Tetragonal Cs2CuPBr6 from first principles

Cs2CuPBr6 was built from Cs2AuSbI6 (P4/mmm; itself made from CsPbCl3 by substitution) by replacing Sb by P, then replacing I by Br, then replacing Au by Cu.

The geometry is from r2SCAN (our DFT code, 500 eV cutoff) under symmetry constraints. Values from PBEsol (our DFT code) and the machine-learned potential SevenNet-l3i5 follow a separate relaxation.

Computing times, on virtual CPUs of a shared Intel Xeon (Granite Rapids) server
Method | k-points | One run
r2SCAN (our DFT code) | 6×6×3 | 97 s on 1 CPU
r2SCAN (VASP) | 6×6×3 | not given
PBEsol (our DFT code) | 6×6×3 | 70 s on 1 CPU
SevenNet-l3i5 | n/a | under 1 s on 1 CPU
One run is the wall time to compute the 10-atom cell from scratch, at fixed geometry with those k-points, plus any analysis of its bands, orbitals and charges, which differs between methods.

A machine-learned potential finds that this structure, once disturbed, distorts and gains at least 54 meV per atom. The formation energy's elemental references include the Br2 molecule and orthorhombic P. The density of states is a broadened average over interpolated bands, and can be 20% or more from the value at the Fermi level itself.

The crystal is tetragonal (P4/mmm). Its primitive cell in extended XYZ format, in Å:
10
Lattice="5.2031 0 0 0 5.2031 0 0 0 11.0853" pbc="T T T"
P 2.602 2.602 5.543
Br 2.602 2.602 8.121
Br 0 2.602 0
Br 2.602 0 0
Br 2.602 2.602 2.964
Br 0 2.602 5.543
Br 2.602 0 5.543
Cs 0 0 8.429
Cs 0 0 2.657
Cu 2.602 2.602 0

Formation energy (eV/atom): r2SCAN gives −1.125, PBEsol gives −1.040, SevenNet-l3i5 gives −0.949
Volume per atom (Å³): r2SCAN gives 30.01, PBEsol gives 28.44, SevenNet-l3i5 gives 31.17
Bulk modulus (GPa): SevenNet-l3i5 gives 23
Density of states at E_F (states/eV per atom): r2SCAN gives 0.16, PBEsol gives 0.17

It has no band gap in r2SCAN, and the states at the Fermi level are mainly P p, Br p and Cu d.

At 0 K, SevenNet-l3i5 finds it unstable, with imaginary vibration at the zone centre (down to 238i cm⁻¹).